SnMoSSe3 (Cm)

The starting structure is that of MoSe2 (R3m), with 1/4 of the Se replaced by S and 1/2 of the Mo replaced by Sn in one ordered arrangement.

PBE+D3(BJ): plane-wave DFT (GPAW), gave the structure

Computing times, on virtual CPUs of a shared server
Method | k-points | One run
PBE+D3(BJ) (GPAW) | 5×5×5 | 3.1 min on 8 CPUs
r2SCAN+rVV10 (VASP) | 5×5×5 | not given
One run is the wall time to compute the 12-atom cell from scratch, at fixed geometry with those k-points, plus any analysis of its bands, orbitals and charges, which differs between methods.

The density of states is a broadened average over interpolated bands, and can be 20% or more from the value at the Fermi level itself. The formation energy's elemental references include the S8 molecule.

data_SnMoSSe3
_symmetry_space_group_name_H-M 'Cm'
_symmetry_Int_Tables_number 8
_cell_length_a 13.053
_cell_length_b 6.765
_cell_length_c 6.318
_cell_angle_alpha 90
_cell_angle_beta 109.49
_cell_angle_gamma 90
loop_
_atom_site_label
_atom_site_fract_x
_atom_site_fract_y
_atom_site_fract_z
S1 0.3063 0 0.7352
S2 0.3868 0 0.2481
Se1 0.8005 0 0.7262
Se2 0.8937 0 0.2741
Se3 0.0206 0.2595 0.7235
Se4 0.1081 0.2452 0.2829
Mo1 0.4175 0.2403 0.9953
Sn1 0.6769 0 0.0173
Sn2 0.1761 0 0.9918

Formation energy (eV/atom): PBE+D3(BJ) gives −0.316
Volume per atom (Å³): PBE+D3(BJ) gives 21.92
Density of states within 0.4 eV of E_F (states/eV per atom): PBE+D3(BJ) gives 0.43

It has no band gap in PBE+D3(BJ), and the states at the Fermi level are mainly Mo d and Se p.